Relaxed structures: RuIrO4

In strained RuIrO4, one O atom in 16 (next to 2 Ir and 1 Ru) was replaced by N or P. All runs used one cell of 24 atoms, in which the atoms and the lattice normal to the strained plane relaxed.

RuIrO4 (Cmmm), under -1.5% of biaxial strain in the (100) plane ({110} on the underlying tetragonal axes), relaxed in PBEsol (Quantum ESPRESSO):
{"group": "Cmmm", "cell": {"a": 6.232, "b": 6.37, "c": 3.087}, "sites": [["Ir", "2c", 0, 0.5, 0.5], ["O", "4h", 0.1914, 0, 0.5], ["O", "4i", 0, 0.3051, 0], ["Ru", "2a", 0, 0, 0]]}

N substituting for O (next to 2 Ir and 1 Ru) in RuIrO4 (Cmmm), under -1.5% of biaxial strain in the (100) plane ({110} on the underlying tetragonal axes), 1 in 16, relaxed in PBEsol (Quantum ESPRESSO):
{"group": "Imm2", "cell": {"a": 6.232, "b": 12.346, "c": 6.376}, "sites": [["Ir", "4d", 0, 0.1252, 0.5012], ["Ir", "4d", 0, 0.3774, 0.5053], ["N", "2b", 0, 0.5, 0.693], ["O", "2a", 0, 0, 0.3061], ["O", "2a", 0, 0, 0.6962], ["O", "2b", 0, 0.5, 0.3064], ["O", "4d", 0, 0.2486, 0.3043], ["O", "4d", 0, 0.2505, 0.6965], ["O", "8e", 0.1911, 0.1248, 0.0008], ["O", "8e", 0.1916, 0.3744, 0.9988], ["Ru", "2a", 0, 0, 0.0002], ["Ru", "2b", 0, 0.5, 0.9834], ["Ru", "4d", 0, 0.2496, 0.0009]]}

P substituting for O (next to 2 Ir and 1 Ru) in RuIrO4 (Cmmm), under -1.5% of biaxial strain in the (100) plane ({110} on the underlying tetragonal axes), 1 in 16, relaxed in PBEsol (Quantum ESPRESSO):
{"group": "Imm2", "cell": {"a": 6.232, "b": 12.346, "c": 6.621}, "sites": [["Ir", "4d", 0, 0.1233, 0.5049], ["Ir", "4d", 0, 0.3702, 0.498], ["O", "2a", 0, 0, 0.3085], ["O", "2a", 0, 0, 0.7027], ["O", "2b", 0, 0.5, 0.6737], ["O", "4d", 0, 0.241, 0.7097], ["O", "4d", 0, 0.2471, 0.3083], ["O", "8e", 0.19, 0.126, 0.011], ["O", "8e", 0.1927, 0.3734, 0.9892], ["P", "2b", 0, 0.5, 0.2867], ["Ru", "2a", 0, 0, 0.0115], ["Ru", "2b", 0, 0.5, 0.9678], ["Ru", "4d", 0, 0.2486, 0.0033]]}
